Zr2Ni2Ge3Si (Pm)

The starting structure is that of NiGe (Pnma), with 1/2 of the Ni replaced by Zr and 1/4 of the Ge replaced by Si in one ordered arrangement.

The geometry is from LDA (VASP, 500 eV cutoff) under symmetry constraints. Values from the machine-learned potential MACE-MPA-0 follow a separate relaxation.

Computing times, on virtual CPUs of a shared server
Method | k-points | One run
LDA (VASP) | 7×10×7 | 4 min on 2 CPUs
LAK (VASP) | 7×10×7 | 10 min on 2 CPUs
MACE-MPA-0 | n/a | under 1 s on 1 CPU
One run is the wall time to compute the 8-atom cell from scratch, at fixed geometry with those k-points, plus any analysis of its bands, orbitals and charges, which differs between methods.

The density of states is a broadened average over interpolated bands, and can be 20% or more from the value at the Fermi level itself. The properties listed below are for a state with no moment on Ni. The k-mesh alone can make changes of about 3% in the density of states, so its trend here is hardly resolved.

The crystal is monoclinic, Pm (No. 6), with a = 5.338 Å, b = 3.850 Å, c = 5.831 Å, β = 93.9°. Its sites are Si 1b (0.362, 1/2, 0.976); Ni 1b (0.635, 1/2, 0.358), 1a (0.185, 0, 0.120); Ge 1a (0.826, 0, 0.549), 1b (0.132, 1/2, 0.360), 1a (0.652, 0, 0.120); Zr 1a (0.343, 0, 0.649), 1b (0.865, 1/2, 0.868).

At 0 K, MACE-MPA-0 finds a vibration that is very soft or unstable.

Property | LDA | MACE-MPA-0
Formation energy (eV/atom) | −0.576 | −0.495
Volume per atom (Å³) | 14.95 | 15.81
Bulk modulus (GPa) | n/a | 118
Density of states at E_F (states/eV per atom) | 0.31 | n/a

It has no band gap in LDA, and the states at the Fermi level are mainly Zr d and Ni d.